Relaxed structures: Hf3RhCoCuAl3

One point defect at a time was put into Hf3RhCoCuAl3: Co-on-Al antisite; Hf vacancy. The perfect cell has 27 atoms. Its lattice was held, and the atoms relaxed.

Hf3RhCoCuAl3 (P-6), relaxed in r2SCAN:
{"group": "P-6", "cell": {"a": 7.097, "c": 3.301}, "sites": [["Al", "3j", 0.4099, 0.0747, 0], ["Co", "1a", 0, 0, 0], ["Cu", "1f", "2/3", "1/3", 0.5], ["Hf", "3k", 0.0646, 0.7451, 0.5], ["Rh", "1c", "1/3", "2/3", 0]]}

Hf3RhCoCuAl3 (P-6), relaxed in PBEsol:
{"group": "P-6", "cell": {"a": 7.064, "c": 3.288}, "sites": [["Al", "3j", 0.4088, 0.0733, 0], ["Co", "1a", 0, 0, 0], ["Cu", "1f", "2/3", "1/3", 0.5], ["Hf", "3k", 0.0638, 0.7447, 0.5], ["Rh", "1c", "1/3", "2/3", 0]]}

A neutral Co-on-Al antisite in Hf3RhCoCuAl3 (P-6), 27-atom cell, spin-polarized, relaxed in r2SCAN:
27
Lattice="3.5486 -6.1463 -3.3011 -7.0971 0 -3.3011 3.5486 6.1463 -3.3011" pbc="T T T"
Co -0.06 -0.083 -8.239
Hf -0.594 1.978 -6.651
Cu 0.012 -4.091 -6.567
Hf -1.419 -1.64 -6.562
Hf 2.011 -0.364 -6.641
Rh 3.541 -2.055 -4.961
Co -0.014 -0.007 -4.951
Al 4.474 0.447 -4.967
Al -2.633 0.496 -4.962
Al 1.716 2.056 -4.983
Al -2.636 3.607 -4.966
Rh -0.013 4.102 -4.961
Co -1.789 -4.124 -4.927
Al 0.917 -2.513 -4.935
Rh -3.602 -1.97 -4.931
Cu 0.015 -4.09 -3.292
Hf -1.416 -1.612 -3.331
Hf 2.054 -0.399 -3.312
Hf -5.073 -0.34 -3.252
Hf -0.662 1.991 -3.306
Cu 3.549 2.045 -3.347
Hf 2.161 4.553 -3.31
Hf 2.981 -4.162 -3.244
Al 0.922 -2.496 -1.653
Co -0.006 -0.003 -1.663
Al -2.631 0.473 -1.626
Al 1.748 2.055 -1.649

A neutral Co-on-Al antisite in Hf3RhCoCuAl3 (P-6), 27-atom cell, spin-polarized, relaxed in PBEsol:
27
Lattice="3.5319 -6.1175 -3.2885 -7.0639 0 -3.2885 3.5319 6.1175 -3.2885" pbc="T T T"
Co -0.093 -0.096 -8.197
Hf 1.981 -0.309 -6.64
Hf -0.576 1.949 -6.62
Cu 0.013 -4.063 -6.547
Hf -1.401 -1.647 -6.528
Al 1.711 2.059 -4.959
Rh -0.008 4.078 -4.952
Co -1.851 -4.184 -4.901
Al 0.932 -2.488 -4.936
Rh 3.535 -2.055 -4.937
Rh -3.584 -1.975 -4.902
Co -0.011 -0.009 -4.938
Al 4.444 0.44 -4.946
Al -2.624 0.471 -4.936
Al -2.611 3.612 -4.944
Cu 0.024 -4.054 -3.29
Hf -1.389 -1.609 -3.323
Hf 2.026 -0.391 -3.299
Hf -0.648 1.959 -3.297
Cu 3.539 2.036 -3.323
Hf 2.161 4.554 -3.304
Hf 2.988 -4.163 -3.228
Hf -5.073 -0.287 -3.218
Co 0.006 0.008 -1.655
Al 1.734 2.054 -1.656
Al 0.932 -2.476 -1.633
Al -2.623 0.468 -1.631

A neutral Hf vacancy in Hf3RhCoCuAl3 (P-6), 27-atom cell, relaxed in r2SCAN:
26
Lattice="3.5486 -6.1463 -3.3011 -7.0971 0 -3.3011 3.5486 6.1463 -3.3011" pbc="T T T"
Co 0.009 -0.113 -8.268
Hf -1.368 -1.468 -6.57
Hf 1.988 -0.36 -6.631
Hf -0.664 1.993 -6.593
Cu -3.469 2.05 -6.64
Cu -0.019 -4.117 -6.289
Al -2.287 -4.13 -5.342
Al 4.505 0.563 -5.171
Rh -3.541 -1.957 -4.993
Al 1.775 2.068 -4.977
Al 1.028 -2.443 -4.86
Rh 3.614 -1.997 -4.946
Co 0.007 0.067 -4.892
Rh -0.003 4.058 -4.868
Al 1.061 -5.721 -4.795
Al -2.659 0.572 -4.834
Al -5.34 2.044 -4.796
Al -2.646 3.522 -4.808
Cu -0.3 -4.069 -3.636
Hf -1.406 -1.549 -3.308
Hf -5.043 -0.54 -3.27
Hf 2.112 -0.332 -3.292
Hf 2.26 4.493 -3.282
Hf -0.603 1.973 -3.195
Al 0.946 -2.618 -1.87
Co 0.078 -0.093 -1.666

A neutral Hf vacancy in Hf3RhCoCuAl3 (P-6), 27-atom cell, relaxed in PBEsol:
26
Lattice="3.5319 -6.1175 -3.2885 -7.0639 0 -3.2885 3.5319 6.1175 -3.2885" pbc="T T T"
Co 0.007 -0.118 -8.243
Hf 1.97 -0.351 -6.604
Cu -3.454 2.04 -6.617
Hf -0.664 1.986 -6.565
Hf -1.349 -1.466 -6.544
Cu -0.018 -4.099 -6.271
Al -2.291 -4.113 -5.33
Al 4.497 0.555 -5.153
Rh -3.528 -1.944 -4.986
Al 1.749 2.061 -4.954
Rh 3.599 -1.983 -4.926
Co 0.007 0.066 -4.87
Al 1.061 -5.696 -4.767
Al 1.03 -2.432 -4.835
Al -2.639 0.56 -4.822
Al -5.331 2.034 -4.781
Al -2.624 3.512 -4.793
Rh -0.002 4.042 -4.837
Cu -0.312 -4.05 -3.62
Hf -1.402 -1.544 -3.294
Hf -5.01 -0.533 -3.257
Hf 2.1 -0.323 -3.281
Hf 2.258 4.466 -3.271
Hf -0.607 1.958 -3.179
Al 0.954 -2.603 -1.866
Co 0.08 -0.094 -1.651
